Relaxed structures: Ga2SSe2

In Ga2SSe2, a fraction x of the Ga atoms was replaced by Al. Every composition used one cell of 10 atoms with 4 of these sites, and the atoms and the lattice relaxed.

Ga2SSe2 (I41md), relaxed in LDA (GPAW):
{"group": "I4_1md", "cell": {"a": 6.892, "c": 11.034}, "sites": [["Ga", "8b", 0, 0.2366, 0.7498], ["S", "4a", 0, 0, 0.3818], ["Se", "8b", 0, 0.2397, 0.9676]]}

AlGa3S2Se4 (Cm), relaxed in PBEsol (our DFT code):
{"group": "Cm", "cell": {"a": 13.159, "b": 6.967, "c": 6.935, "beta": 121.62}, "sites": [["Al", "2a", 0.0014, 0, 0.2363], ["Ga", "2a", 0.499, 0.5, 0.7624], ["Ga", "4b", 0.2506, 0.2626, 0.2506], ["S", "2a", 0.1121, 0, 0.6109], ["S", "2a", 0.3642, 0, 0.3653], ["Se", "2a", 0.2831, 0.5, 0.5419], ["Se", "2a", 0.2866, 0.5, 0.0286], ["Se", "4b", 0.0346, 0.2578, 0.0352]]}

AlGaSSe2 (Cc), relaxed in r2SCAN (our DFT code):
{"group": "Cc", "cell": {"a": 9.899, "b": 9.881, "c": 7.485, "beta": 131.29}, "sites": [["Al", "4a", 0.2439, 0.008, 0.5033], ["Ga", "4a", 0.0063, 0.2435, 0.4994], ["S", "4a", 0.4848, 0.1233, 0.2198], ["Se", "4a", 0.0364, 0.0026, 0.0755], ["Se", "4a", 0.2871, 0.2528, 0.5687]]}

AlGaSSe2 (Cc), relaxed in PBEsol (our DFT code):
{"group": "Cc", "cell": {"a": 9.836, "b": 9.808, "c": 7.435, "beta": 131.2}, "sites": [["Al", "4a", 0.2443, 0.0077, 0.5037], ["Ga", "4a", 0.0059, 0.2433, 0.4989], ["S", "4a", 0.4877, 0.1235, 0.2251], ["Se", "4a", 0.0334, 0.0046, 0.0731], ["Se", "4a", 0.287, 0.2546, 0.5659]]}

AlGaSSe2 (Cc), relaxed in LDA (GPAW):
{"group": "Cc", "cell": {"a": 9.798, "b": 9.644, "c": 7.349, "beta": 131.5}, "sites": [["Al", "4a", 0.2455, 0.0083, 0.5048], ["Ga", "4a", 0.0049, 0.2419, 0.4982], ["S", "4a", 0.4911, 0.1227, 0.2322], ["Se", "4a", 0.0338, 0.0084, 0.0707], ["Se", "4a", 0.2831, 0.258, 0.5609]]}

Al3GaS2Se4 (Cm), relaxed in PBEsol (our DFT code) (doubtful: two programs disagree under PBEsol):
{"group": "Cm", "cell": {"a": 13.145, "b": 6.932, "c": 6.952, "beta": 121.82}, "sites": [["Al", "2a", 0.2524, 0, 0.9869], ["Al", "4b", 0.0008, 0.2343, 0.0007], ["Ga", "2a", 0.25, 0, 0.5131], ["S", "2a", 0.1104, 0.5, 0.1125], ["S", "2a", 0.363, 0, 0.3617], ["Se", "2a", 0.0328, 0, 0.2912], ["Se", "2a", 0.0365, 0, 0.7793], ["Se", "4b", 0.285, 0.2586, 0.7853]]}

Al2SSe2 (I41md), relaxed in LDA (GPAW):
{"group": "I4_1md", "cell": {"a": 6.864, "c": 10.979}, "sites": [["Al", "8b", 0, 0.2342, 0.7486], ["S", "4a", 0, 0, 0.3865], ["Se", "8b", 0, 0.2403, 0.9665]]}
